Relaxed structures: W2GeSi3

A uniaxial stress strained W2GeSi3 along [001]. Positive strain is tensile. The atoms and the rest of the lattice relaxed, so that the only stress is the imposed one.

W2GeSi3 (I41md), relaxed in LDA (VASP):
{"group": "I4_1md", "cell": {"a": 4.553, "c": 15.745}, "sites": [["Ge", "4a", 0, 0, 0.0831], ["Si", "4a", 0, 0, 0.4189], ["Si", "4a", 0, 0, 0.582], ["Si", "4a", 0, 0, 0.9174], ["W", "4a", 0, 0, 0.2505], ["W", "4a", 0, 0, 0.7481]]}

W2GeSi3 (I41md), -1% uniaxial strain along [001], relaxed in r2SCAN (VASP):
{"group": "I4_1md", "cell": {"a": 4.595, "c": 15.624}, "sites": [["Ge", "4a", 0, 0, 0.4169], ["Si", "4a", 0, 0, 0.081], ["Si", "4a", 0, 0, 0.5827], ["Si", "4a", 0, 0, 0.9181], ["W", "4a", 0, 0, 0.2495], ["W", "4a", 0, 0, 0.7519]]}

W2GeSi3 (I41md), -1% uniaxial strain along [001], relaxed in LDA (VASP):
{"group": "I4_1md", "cell": {"a": 4.562, "c": 15.587}, "sites": [["Ge", "4a", 0, 0, 0.4169], ["Si", "4a", 0, 0, 0.0812], ["Si", "4a", 0, 0, 0.5827], ["Si", "4a", 0, 0, 0.918], ["W", "4a", 0, 0, 0.2494], ["W", "4a", 0, 0, 0.7518]]}

W2GeSi3 (I41md), +1% uniaxial strain along [001], relaxed in r2SCAN (VASP):
{"group": "I4_1md", "cell": {"a": 4.579, "c": 15.94}, "sites": [["Ge", "4a", 0, 0, 0.0831], ["Si", "4a", 0, 0, 0.4192], ["Si", "4a", 0, 0, 0.5817], ["Si", "4a", 0, 0, 0.9177], ["W", "4a", 0, 0, 0.2504], ["W", "4a", 0, 0, 0.7478]]}

W2GeSi3 (I41md), +1% uniaxial strain along [001], relaxed in LDA (VASP):
{"group": "I4_1md", "cell": {"a": 4.545, "c": 15.902}, "sites": [["Ge", "4a", 0, 0, 0.0831], ["Si", "4a", 0, 0, 0.419], ["Si", "4a", 0, 0, 0.5818], ["Si", "4a", 0, 0, 0.9176], ["W", "4a", 0, 0, 0.2505], ["W", "4a", 0, 0, 0.7479]]}

W2GeSi3 (I41md), +2% uniaxial strain along [001], relaxed in r2SCAN (VASP):
{"group": "I4_1md", "cell": {"a": 4.571, "c": 16.098}, "sites": [["Ge", "4a", 0, 0, 0.4169], ["Si", "4a", 0, 0, 0.0806], ["Si", "4a", 0, 0, 0.582], ["Si", "4a", 0, 0, 0.9184], ["W", "4a", 0, 0, 0.2496], ["W", "4a", 0, 0, 0.7524]]}

W2GeSi3 (I41md), +2% uniaxial strain along [001], relaxed in LDA (VASP):
{"group": "I4_1md", "cell": {"a": 4.537, "c": 16.059}, "sites": [["Ge", "4a", 0, 0, 0.4169], ["Si", "4a", 0, 0, 0.0809], ["Si", "4a", 0, 0, 0.5821], ["Si", "4a", 0, 0, 0.9183], ["W", "4a", 0, 0, 0.2495], ["W", "4a", 0, 0, 0.7523]]}

W2GeSi3 (I41md), +2% uniaxial strain along [001], other dimensions held, relaxed in r2SCAN (VASP):
{"group": "I4_1md", "cell": {"a": 4.587, "c": 16.098}, "sites": [["Ge", "4a", 0, 0, 0.083], ["Si", "4a", 0, 0, 0.4195], ["Si", "4a", 0, 0, 0.5815], ["Si", "4a", 0, 0, 0.918], ["W", "4a", 0, 0, 0.2504], ["W", "4a", 0, 0, 0.7477]]}

W2GeSi3 (I41md), +2% uniaxial strain along [001], other dimensions held, relaxed in LDA (VASP):
{"group": "Fdd2", "cell": {"a": 6.439, "b": 6.44, "c": 16.059}, "sites": [["Ge", "8a", 0, 0, 0.333], ["Si", "8a", 0, 0, 0.1679], ["Si", "8a", 0, 0, 0.6692], ["Si", "8a", 0, 0, 0.8316], ["W", "8a", 0, 0, 0.5005], ["W", "8a", 0, 0, 0.9977]]}
